Crystal record: Nb4C5 (I4/m)

This crystal was derived from Ta4N5 (I4/m) by replacing Ta by Nb, then replacing N by C.

PBEsol: plane-wave DFT (VASP), gave the structure
PET-OMAD-S: machine-learned potential, relaxed for itself

Computing times, on virtual CPUs of a shared server
Method | k-points | One run
PBEsol (VASP) | 9×9×9 | 3.6 min on 2 CPUs
PET-OMAD-S | n/a | under 1 s on 1 CPU
One run is the wall time to compute the 9-atom cell from scratch, at fixed geometry with those k-points, plus any analysis of its bands, orbitals and charges, which differs between methods.

The density of states is a broadened average over interpolated bands, and can be 20% or more from the value at the Fermi level itself. The formation energy's elemental references include diamond-cubic C.

Tetragonal, I4/m (No. 87), with a = 6.987 Å, c = 4.370 Å
C 2b (0, 0, 1/2), 8h (0.104, 0.304, 0)
Nb 8h (0.394, 0.205, 0)

At 0 K, PET-OMAD-S finds no imaginary vibration in a supercell of 72 atoms.

Property | Method and value
Formation energy (eV/atom) | PBEsol gives −0.067, PET-OMAD-S gives −0.082
Volume per atom (Å³) | PBEsol gives 11.85, PET-OMAD-S gives 11.77
Bulk modulus (GPa) | PET-OMAD-S gives 234
Density of states within 0.4 eV of E_F (states/eV per atom) | PBEsol gives 0.40

It has no band gap in PBEsol, and the states at the Fermi level are mainly Nb d and C p.